Crystal record: Au4Cl3Br (P4/mmm)

Au4Cl3Br was built from Ag4Cl3Br (P4/mmm; itself made from AgCl by substitution) by replacing Ag by Au.

Method
VASP relaxed the cell in PBEsol, with PBE PAW potentials (Cl, Br, Au), a 520 eV cutoff, Gaussian smearing of 0.1 eV. A copy was also relaxed with the machine-learned potential SevenNet-0.

Computing times, on virtual CPUs of a shared server
Method | k-points | One run
PBEsol (VASP) | 10×10×3 | 2.4 min on 1 CPU
SCAN (VASP) | 10×10×3 | 5.3 min on 2 CPUs
SevenNet-0 | n/a | under 1 s on 1 CPU
One run is the wall time to compute the 8-atom cell from scratch, at fixed geometry with those k-points, plus any analysis of its bands, orbitals and charges, which differs between methods.

A machine-learned potential finds that this structure, once disturbed, distorts and gains at least 494 meV per atom. The density of states is a broadened average over interpolated bands, and can be 20% or more from the value at the Fermi level itself. The orbitals' densities at the program's own Fermi level add up to more than the PBEsol density of states. Two such values in three are over 10% too low, and some by half. The formation energy's elemental references include the Br2 molecule.

Structure
The crystal is tetragonal (P4/mmm). Its primitive cell in extended XYZ format, in Å:
8
Lattice="3.4316 0 0 0 3.4316 0 0 0 12.9977" pbc="T T T"
Cl 1.716 1.716 9.663
Cl 1.716 1.716 3.335
Cl 1.716 1.716 6.499
Br 1.716 1.716 0
Au 0 0 8.042
Au 0 0 11.133
Au 0 0 1.865
Au 0 0 4.956

Properties
Property | Method and value
Formation energy (eV/atom) | PBEsol gives 0.340, SevenNet-0 gives 0.170
Volume per atom (Å³) | PBEsol gives 19.13, SevenNet-0 gives 20.21
Density of states at E_F (states/eV per atom) | PBEsol gives 0.23

It has no band gap in PBEsol, and the states at the Fermi level are mainly Au d and Br p.

Stability
At 0 K, SevenNet-0 finds it unstable, with imaginary vibration at the zone centre (down to 125i cm⁻¹). In PBEsol it is unstable against its elements.